Relaxed structures: Zn2V2O7

A uniaxial stress strained Zn2V2O7 along [100]. Positive strain is tensile. The atoms and the rest of the lattice relaxed, so that the only stress is the imposed one.

Zn2V2O7 (C2/m), -1.2% uniaxial strain along [100], relaxed in r2SCAN (VASP):
{"group": "C2/m", "cell": {"a": 6.421, "b": 8.532, "c": 4.991, "beta": 103.92}, "sites": [["O", "2a", 0, 0, 0], ["O", "4i", 0.0751, 0.5, 0.7775], ["O", "8j", 0.2244, 0.1674, 0.7079], ["V", "4i", 0.2419, 0, 0.8974], ["Zn", "4h", 0, 0.3142, 0.5]]}

Zn2V2O7 (C2/m), -1.2% uniaxial strain along [100], relaxed in PBEsol (Quantum ESPRESSO):
{"group": "C2/m", "cell": {"a": 6.362, "b": 8.526, "c": 4.988, "beta": 103.65}, "sites": [["O", "2a", 0, 0, 0], ["O", "4i", 0.0736, 0.5, 0.7773], ["O", "8j", 0.2241, 0.1677, 0.7077], ["V", "4i", 0.2435, 0, 0.8963], ["Zn", "4h", 0, 0.3145, 0.5]]}

Zn2V2O7 (C2/m), -1.2% uniaxial strain along [100], relaxed in LDA (CP2K):
{"group": "C2/m", "cell": {"a": 6.251, "b": 8.461, "c": 4.947, "beta": 103.07}, "sites": [["O", "2a", 0, 0, 0], ["O", "4i", 0.0718, 0.5, 0.7764], ["O", "8j", 0.2257, 0.169, 0.7079], ["V", "4i", 0.2467, 0, 0.8954], ["Zn", "4h", 0, 0.3136, 0.5]]}

Zn2V2O7 (C2/m), -2.4% uniaxial strain along [100], relaxed in r2SCAN (VASP):
{"group": "C2/m", "cell": {"a": 6.343, "b": 8.571, "c": 4.997, "beta": 103.36}, "sites": [["O", "2a", 0, 0, 0], ["O", "4i", 0.0746, 0.5, 0.778], ["O", "8j", 0.225, 0.1673, 0.7074], ["V", "4i", 0.2445, 0, 0.8955], ["Zn", "4h", 0, 0.3141, 0.5]]}

Zn2V2O7 (C2/m), -2.4% uniaxial strain along [100], relaxed in PBEsol (Quantum ESPRESSO):
{"group": "C2/m", "cell": {"a": 6.284, "b": 8.57, "c": 4.996, "beta": 103.15}, "sites": [["O", "2a", 0, 0, 0], ["O", "4i", 0.0736, 0.5, 0.778], ["O", "8j", 0.2246, 0.1674, 0.7069], ["V", "4i", 0.2457, 0, 0.8942], ["Zn", "4h", 0, 0.3147, 0.5]]}

Zn2V2O7 (C2/m), -2.4% uniaxial strain along [100], relaxed in LDA (CP2K):
{"group": "C2/m", "cell": {"a": 6.175, "b": 8.509, "c": 4.957, "beta": 102.71}, "sites": [["O", "2a", 0, 0, 0], ["O", "4i", 0.0724, 0.5, 0.777], ["O", "8j", 0.2259, 0.1687, 0.7071], ["V", "4i", 0.2485, 0, 0.8931], ["Zn", "4h", 0, 0.3139, 0.5]]}

Zn2V2O7 (C2/m), -3.6% uniaxial strain along [100], relaxed in r2SCAN (VASP):
{"group": "C2/m", "cell": {"a": 6.265, "b": 8.617, "c": 5.006, "beta": 102.92}, "sites": [["O", "2a", 0, 0, 0], ["O", "4i", 0.0746, 0.5, 0.7788], ["O", "8j", 0.2251, 0.167, 0.7065], ["V", "4i", 0.2465, 0, 0.8932], ["Zn", "4h", 0, 0.3143, 0.5]]}

Zn2V2O7 (C2/m), -3.6% uniaxial strain along [100], relaxed in PBEsol (Quantum ESPRESSO):
{"group": "C2/m", "cell": {"a": 6.207, "b": 8.617, "c": 5.006, "beta": 102.71}, "sites": [["O", "2a", 0, 0, 0], ["O", "4i", 0.0741, 0.5, 0.7786], ["O", "8j", 0.2249, 0.1671, 0.706], ["V", "4i", 0.2478, 0, 0.8919], ["Zn", "4h", 0, 0.3149, 0.5]]}

Zn2V2O7 (C2/m), -3.6% uniaxial strain along [100], relaxed in LDA (CP2K):
{"group": "C2/m", "cell": {"a": 6.099, "b": 8.56, "c": 4.969, "beta": 102.4}, "sites": [["O", "2a", 0, 0, 0], ["O", "4i", 0.0732, 0.5, 0.7776], ["O", "8j", 0.2258, 0.1683, 0.7061], ["V", "4i", 0.2499, 0.5, 0.1094], ["Zn", "4h", 0, 0.3144, 0.5]]}

Zn2V2O7 (C2/m), -3.6% uniaxial strain along [100], other dimensions held, relaxed in r2SCAN (VASP):
{"group": "C2/m", "cell": {"a": 6.266, "b": 8.497, "c": 4.975, "beta": 104.02}, "sites": [["O", "2a", 0, 0, 0], ["O", "4i", 0.0722, 0.5, 0.7765], ["O", "8j", 0.2256, 0.1693, 0.7086], ["V", "4i", 0.2451, 0, 0.8944], ["Zn", "4h", 0, 0.3146, 0.5]]}

Zn2V2O7 (C2/m), -3.6% uniaxial strain along [100], other dimensions held, relaxed in PBEsol (Quantum ESPRESSO):
{"group": "C2/m", "cell": {"a": 6.207, "b": 8.486, "c": 4.973, "beta": 103.72}, "sites": [["O", "2a", 0, 0, 0], ["O", "4i", 0.0717, 0.5, 0.7761], ["O", "8j", 0.2256, 0.1697, 0.7087], ["V", "4i", 0.2466, 0, 0.8935], ["Zn", "4h", 0, 0.3149, 0.5]]}

Zn2V2O7 (C2/m), -3.6% uniaxial strain along [100], other dimensions held, relaxed in LDA (CP2K):
{"group": "C2/m", "cell": {"a": 6.099, "b": 8.418, "c": 4.929, "beta": 103.02}, "sites": [["O", "2a", 0, 0, 0], ["O", "4i", 0.0714, 0.5, 0.7749], ["O", "8j", 0.2274, 0.1713, 0.7098], ["V", "4i", 0.2497, 0, 0.893], ["Zn", "4h", 0, 0.3138, 0.5]]}
